ScIn3Te4 (I-42m)

The starting structure is that of InTe (I4/mcm), with 1/4 of the In replaced by Sc in one ordered arrangement.

LDA: plane-wave DFT (GPAW), gave the structure
HSE06: hybrid DFT (VASP), at the LDA geometry
MACE-MPA-0: machine-learned potential, relaxed for itself

Computing times, on virtual CPUs of a shared server
Method | k-points | One run
LDA (GPAW) | 5×5×5 | 2.4 min on 2 CPUs
HSE06 (VASP) | 3×3×3 | not given
MACE-MPA-0 | n/a | under 1 s on 1 CPU
One run is the wall time to compute the 8-atom cell from scratch, at fixed geometry with those k-points, plus any analysis of its bands, orbitals and charges, which differs between methods.

The HSE06 k-mesh misses a band edge, which was reached by a step of 0.25 eV along the LDA bands. Spin-orbit coupling is left out of the properties listed below, though the crystal holds Te.

{"space_group": "I-42m (No. 121)", "abc_angstrom": [8.217, 8.217, 6.896], "angles": [90, 90, 90], "sites": [["Sc", "2b", 0, 0, 0.5], ["In", "4c", 0, 0.5, 0], ["In", "2a", 0, 0, 0], ["Te", "8i", 0.1877, 0.1877, 0.2516]]}

Property | LDA | HSE06 | MACE-MPA-0
Band gap (eV) | 0.07 | 0.42 | n/a
Formation energy (eV/atom) | −0.451 | n/a | −0.516
Volume per atom (Å³) | 29.10 | n/a | 33.42
Highest TO phonon at Γ (cm⁻¹) | 228 | n/a | 219

The LDA gap is so narrow that the bands may be crossed or inverted.

At 0 K, LDA finds a vibration that is very soft or unstable.